Relaxed structures: AuIn2

The amount of Ag in AuIn2 was varied, by putting it in place of one In atom in cells of 48, 24 and 12 atoms. In each cell the atoms and the lattice relaxed.

AuIn2 (Fm-3m), relaxed in PBEsol+D3(BJ) (VASP):
{"group": "Fm-3m", "cell": {"a": 6.444}, "sites": [["Au", "4a", 0, 0, 0], ["In", "8c", 0.25, 0.25, 0.25]]}

Ag substituting for In in AuIn2 (Fm-3m), 3.12% Ag, relaxed in r2SCAN (our DFT code):
{"group": "I-43m", "cell": {"a": 13.125}, "sites": [["Ag", "2a", 0, 0, 0], ["Au", "8c", 0.1282, 0.1282, 0.1282], ["Au", "24g", 0.1234, 0.1234, 0.6265], ["In", "6b", 0, 0, 0.5], ["In", "8c", 0.2474, 0.2474, 0.7526], ["In", "12d", 0, 0.25, 0.5], ["In", "12e", 0, 0, 0.2422], ["In", "24g", 0.0013, 0.2513, 0.2513]]}

Ag substituting for In in AuIn2 (Fm-3m), 3.12% Ag, relaxed in PBEsol (our DFT code):
{"group": "I-43m", "cell": {"a": 13.053}, "sites": [["Ag", "2a", 0, 0, 0], ["Au", "8c", 0.1279, 0.1279, 0.1279], ["Au", "24g", 0.1232, 0.1232, 0.6267], ["In", "6b", 0, 0, 0.5], ["In", "8c", 0.2476, 0.2476, 0.7524], ["In", "12d", 0, 0.25, 0.5], ["In", "12e", 0, 0, 0.2416], ["In", "24g", 0.0015, 0.2514, 0.2514]]}

Ag substituting for In in AuIn2 (Fm-3m), 6.25% Ag, relaxed in r2SCAN (our DFT code):
{"group": "F-43m", "cell": {"a": 13.097}, "sites": [["Ag", "4a", 0, 0, 0], ["Au", "16e", 0.1242, 0.1242, 0.6242], ["Au", "16e", 0.1268, 0.1268, 0.1268], ["In", "4b", 0, 0, 0.5], ["In", "4c", 0.25, 0.25, 0.25], ["In", "4d", 0.25, 0.25, 0.75], ["In", "24f", 0, 0, 0.2439], ["In", "24g", 0.0012, 0.25, 0.75]]}

Ag substituting for In in AuIn2 (Fm-3m), 6.25% Ag, relaxed in PBEsol (our DFT code):
{"group": "F-43m", "cell": {"a": 13.027}, "sites": [["Ag", "4a", 0, 0, 0], ["Au", "16e", 0.1241, 0.1241, 0.6241], ["Au", "16e", 0.1264, 0.1264, 0.1264], ["In", "4b", 0, 0, 0.5], ["In", "4c", 0.25, 0.25, 0.25], ["In", "4d", 0.25, 0.25, 0.75], ["In", "24f", 0, 0, 0.2436], ["In", "24g", 0.001, 0.25, 0.75]]}

Ag substituting for In in AuIn2 (Fm-3m), 12.5% Ag, relaxed in r2SCAN (our DFT code):
{"group": "P-43m", "cell": {"a": 6.528}, "sites": [["Ag", "1b", 0.5, 0.5, 0.5], ["Au", "4e", 0.2479, 0.2479, 0.2479], ["In", "1a", 0, 0, 0], ["In", "3c", 0, 0.5, 0.5], ["In", "3d", 0, 0, 0.5]]}

Ag substituting for In in AuIn2 (Fm-3m), 12.5% Ag, relaxed in PBEsol (our DFT code):
{"group": "P-43m", "cell": {"a": 6.49}, "sites": [["Ag", "1b", 0.5, 0.5, 0.5], ["Au", "4e", 0.2489, 0.2489, 0.2489], ["In", "1a", 0, 0, 0], ["In", "3c", 0, 0.5, 0.5], ["In", "3d", 0, 0, 0.5]]}

Ag substituting for In in AuIn2 (Fm-3m), 12.5% Ag, relaxed in PBEsol+D3(BJ) (VASP):
{"group": "P-43m", "cell": {"a": 6.401}, "sites": [["Ag", "1b", 0.5, 0.5, 0.5], ["Au", "4e", 0.2488, 0.2488, 0.2488], ["In", "1a", 0, 0, 0], ["In", "3c", 0, 0.5, 0.5], ["In", "3d", 0, 0, 0.5]]}
